Relaxed structures: CdZn3S3Se

In CdZn3S3Se, one S atom in 12 (next to 4 Zn) was replaced by N, Sb or Te. All runs used one cell of 32 atoms, in which the atoms and the lattice relaxed.

CdZn3S3Se (Amm2), relaxed in r2SCAN:
{"group": "Amm2", "cell": {"a": 3.92, "b": 7.93, "c": 11.184}, "sites": [["Cd", "2b", 0.5, 0, 0.4895], ["S", "2a", 0, 0, 0.1267], ["S", "4e", 0.5, 0.2354, 0.8694], ["Se", "2a", 0, 0, 0.6377], ["Zn", "2b", 0.5, 0, 0.0015], ["Zn", "4d", 0, 0.2427, 0.2529]]}

CdZn3S3Se (Amm2), relaxed in PBEsol:
{"group": "Amm2", "cell": {"a": 3.894, "b": 7.874, "c": 11.104}, "sites": [["Cd", "2b", 0.5, 0, 0.4895], ["S", "2a", 0, 0, 0.1264], ["S", "4e", 0.5, 0.2355, 0.8694], ["Se", "2a", 0, 0, 0.6378], ["Zn", "2b", 0.5, 0, 0.0015], ["Zn", "4d", 0, 0.2418, 0.253]]}

N substituting for S (next to 4 Zn) in CdZn3S3Se (Amm2), 1 in 12, relaxed in r2SCAN:
{"group": "Imm2", "cell": {"a": 7.89, "b": 15.304, "c": 11.125}, "sites": [["Cd", "4d", 0, 0.1254, 0.5162], ["Cd", "4d", 0, 0.3785, 0.5121], ["N", "2a", 0, 0, 0.873], ["S", "2b", 0, 0.5, 0.8745], ["S", "4d", 0, 0.249, 0.8733], ["S", "8e", 0.2298, 0.1233, 0.1243], ["S", "8e", 0.2373, 0.3777, 0.1364], ["Se", "2a", 0, 0, 0.3612], ["Se", "2b", 0, 0.5, 0.3526], ["Se", "4d", 0, 0.2495, 0.3607], ["Zn", "4c", 0.2033, 0, 0.7701], ["Zn", "4c", 0.2394, 0.5, 0.7457], ["Zn", "4d", 0, 0.1056, 0.976], ["Zn", "4d", 0, 0.3745, 0.004], ["Zn", "8e", 0.2392, 0.2522, 0.7449]]}

N substituting for S (next to 4 Zn) in CdZn3S3Se (Amm2), 1 in 12, relaxed in PBEsol:
{"group": "Imm2", "cell": {"a": 7.837, "b": 15.185, "c": 11.045}, "sites": [["Cd", "4d", 0, 0.1256, 0.5164], ["Cd", "4d", 0, 0.3792, 0.512], ["N", "2a", 0, 0, 0.8735], ["S", "2b", 0, 0.5, 0.8747], ["S", "4d", 0, 0.2489, 0.874], ["S", "8e", 0.2296, 0.1234, 0.124], ["S", "8e", 0.2372, 0.378, 0.1365], ["Se", "2a", 0, 0, 0.361], ["Se", "2b", 0, 0.5, 0.3509], ["Se", "4d", 0, 0.2498, 0.3606], ["Zn", "4c", 0.2028, 0, 0.7697], ["Zn", "4c", 0.2386, 0.5, 0.7456], ["Zn", "4d", 0, 0.106, 0.9765], ["Zn", "4d", 0, 0.3745, 0.004], ["Zn", "8e", 0.2383, 0.2522, 0.745]]}

Sb substituting for S (next to 4 Zn) in CdZn3S3Se (Amm2), 1 in 12, relaxed in r2SCAN:
{"group": "Imm2", "cell": {"a": 7.889, "b": 15.773, "c": 11.419}, "sites": [["Cd", "4d", 0, 0.1261, 0.5073], ["Cd", "4d", 0, 0.3757, 0.5109], ["S", "2b", 0, 0.5, 0.8732], ["S", "4d", 0, 0.2494, 0.8749], ["S", "8e", 0.2316, 0.3728, 0.1243], ["S", "8e", 0.2411, 0.1274, 0.1381], ["Sb", "2a", 0, 0, 0.8771], ["Se", "2a", 0, 0, 0.3633], ["Se", "2b", 0, 0.5, 0.3612], ["Se", "4d", 0, 0.2523, 0.363], ["Zn", "4c", 0.2424, 0.5, 0.7483], ["Zn", "4c", 0.2464, 0.5, 0.2298], ["Zn", "4d", 0, 0.1317, 0.0132], ["Zn", "4d", 0, 0.3739, 0.9914], ["Zn", "8e", 0.2407, 0.2472, 0.7496]]}

Sb substituting for S (next to 4 Zn) in CdZn3S3Se (Amm2), 1 in 12, relaxed in PBEsol:
{"group": "Imm2", "cell": {"a": 7.828, "b": 15.66, "c": 11.341}, "sites": [["Cd", "4d", 0, 0.126, 0.4925], ["Cd", "4d", 0, 0.3756, 0.4889], ["S", "2b", 0, 0.5, 0.1267], ["S", "4d", 0, 0.2492, 0.1248], ["S", "8e", 0.2315, 0.3727, 0.8758], ["S", "8e", 0.2412, 0.1275, 0.8619], ["Sb", "2a", 0, 0, 0.1223], ["Se", "2a", 0, 0, 0.6367], ["Se", "2b", 0, 0.5, 0.6385], ["Se", "4d", 0, 0.2522, 0.637], ["Zn", "4c", 0.2417, 0.5, 0.2521], ["Zn", "4c", 0.2471, 0.5, 0.7704], ["Zn", "4d", 0, 0.132, 0.9868], ["Zn", "4d", 0, 0.3739, 0.0091], ["Zn", "8e", 0.2397, 0.247, 0.2504]]}

Te substituting for S (next to 4 Zn) in CdZn3S3Se (Amm2), 1 in 12, relaxed in r2SCAN:
{"group": "Imm2", "cell": {"a": 7.993, "b": 15.81, "c": 11.261}, "sites": [["Cd", "4d", 0, 0.1253, 0.4907], ["Cd", "4d", 0, 0.3752, 0.4893], ["S", "2b", 0, 0.5, 0.128], ["S", "4d", 0, 0.2504, 0.1263], ["S", "8e", 0.2323, 0.3733, 0.8749], ["S", "8e", 0.2399, 0.1271, 0.8641], ["Se", "2a", 0, 0, 0.6374], ["Se", "2b", 0, 0.5, 0.6375], ["Se", "4d", 0, 0.2511, 0.6372], ["Te", "2a", 0, 0, 0.1255], ["Zn", "4c", 0.2397, 0.5, 0.766], ["Zn", "4c", 0.2433, 0.5, 0.252], ["Zn", "4d", 0, 0.1348, 0.9879], ["Zn", "4d", 0, 0.3745, 0.0069], ["Zn", "8e", 0.2423, 0.2477, 0.2508]]}

Te substituting for S (next to 4 Zn) in CdZn3S3Se (Amm2), 1 in 12, relaxed in PBEsol:
{"group": "Imm2", "cell": {"a": 7.935, "b": 15.703, "c": 11.181}, "sites": [["Cd", "4d", 0, 0.1252, 0.5092], ["Cd", "4d", 0, 0.375, 0.5107], ["S", "2b", 0, 0.5, 0.8723], ["S", "4d", 0, 0.2502, 0.874], ["S", "8e", 0.2325, 0.3733, 0.1251], ["S", "8e", 0.2402, 0.1271, 0.1359], ["Se", "2a", 0, 0, 0.3624], ["Se", "2b", 0, 0.5, 0.3628], ["Se", "4d", 0, 0.251, 0.3627], ["Te", "2a", 0, 0, 0.8749], ["Zn", "4c", 0.2403, 0.5, 0.2338], ["Zn", "4c", 0.2424, 0.5, 0.7478], ["Zn", "4d", 0, 0.1348, 0.0123], ["Zn", "4d", 0, 0.3745, 0.9931], ["Zn", "8e", 0.2413, 0.2476, 0.7492]]}
